Relaxed structures: AlAs

One point defect at a time was put into AlAs: As-on-Al antisite; As vacancy. The perfect cell has 54 atoms. Its lattice was held, and the atoms relaxed.

AlAs (Fm-3m), relaxed in LAK (VASP):
{"group": "Fm-3m", "cell": {"a": 5.282}, "sites": [["Al", "4b", 0, 0, 0.5], ["As", "4a", 0, 0, 0]]}

A neutral As-on-Al antisite in AlAs (Fm-3m), 54-atom cell, relaxed in r2SCAN (our DFT code):
{"group": "Fm-3m", "cell": {"a": 15.778}, "sites": [["Al", "24e", 0, 0, 0.1648], ["Al", "32f", 0.1669, 0.1669, 0.1669], ["Al", "48i", 0, 0.1667, 0.3333], ["As", "4a", 0, 0, 0], ["As", "4b", 0, 0, 0.5], ["As", "24e", 0, 0, 0.3313], ["As", "32f", 0.1664, 0.1664, 0.3336], ["As", "48h", 0, 0.1666, 0.1666]]}

A neutral As-on-Al antisite in AlAs (Fm-3m), 54-atom cell, relaxed in PBEsol (our DFT code):
{"group": "Fm-3m", "cell": {"a": 15.735}, "sites": [["Al", "24e", 0, 0, 0.1651], ["Al", "32f", 0.1669, 0.1669, 0.1669], ["Al", "48i", 0, 0.1667, 0.3333], ["As", "4a", 0, 0, 0], ["As", "4b", 0, 0, 0.5], ["As", "24e", 0, 0, 0.3316], ["As", "32f", 0.1664, 0.1664, 0.3336], ["As", "48h", 0, 0.1666, 0.1666]]}

A neutral As-on-Al antisite in AlAs (Fm-3m), 54-atom cell, relaxed in LAK (VASP):
{"group": "Fm-3m", "cell": {"a": 15.845}, "sites": [["Al", "24e", 0, 0, 0.1646], ["Al", "32f", 0.1669, 0.1669, 0.1669], ["Al", "48i", 0, 0.1667, 0.3333], ["As", "4a", 0, 0, 0], ["As", "4b", 0, 0, 0.5], ["As", "24e", 0, 0, 0.3309], ["As", "32f", 0.1664, 0.1664, 0.3336], ["As", "48h", 0, 0.1666, 0.1666]]}

A neutral As vacancy in AlAs (Fm-3m), 54-atom cell, relaxed in r2SCAN (our DFT code):
{"group": "Fm-3m", "cell": {"a": 15.778}, "sites": [["Al", "4b", 0, 0, 0.5], ["Al", "24e", 0, 0, 0.1815], ["Al", "32f", 0.1676, 0.1676, 0.1676], ["Al", "48i", 0, 0.1669, 0.3331], ["As", "24e", 0, 0, 0.3377], ["As", "32f", 0.1658, 0.1658, 0.3342], ["As", "48h", 0, 0.1628, 0.1628]]}

A neutral As vacancy in AlAs (Fm-3m), 54-atom cell, relaxed in PBEsol (our DFT code):
{"group": "Fm-3m", "cell": {"a": 15.735}, "sites": [["Al", "4b", 0, 0, 0.5], ["Al", "24e", 0, 0, 0.1772], ["Al", "32f", 0.1674, 0.1674, 0.1674], ["Al", "48i", 0, 0.1669, 0.3331], ["As", "24e", 0, 0, 0.3366], ["As", "32f", 0.1661, 0.1661, 0.3339], ["As", "48h", 0, 0.1636, 0.1636]]}

A neutral As vacancy in AlAs (Fm-3m), 54-atom cell, relaxed in LAK (VASP):
{"group": "Fm-3m", "cell": {"a": 15.845}, "sites": [["Al", "4b", 0, 0, 0.5], ["Al", "24e", 0, 0, 0.1834], ["Al", "32f", 0.1678, 0.1678, 0.1678], ["Al", "48i", 0, 0.1672, 0.3328], ["As", "24e", 0, 0, 0.3384], ["As", "32f", 0.1656, 0.1656, 0.3344], ["As", "48h", 0, 0.1625, 0.1625]]}
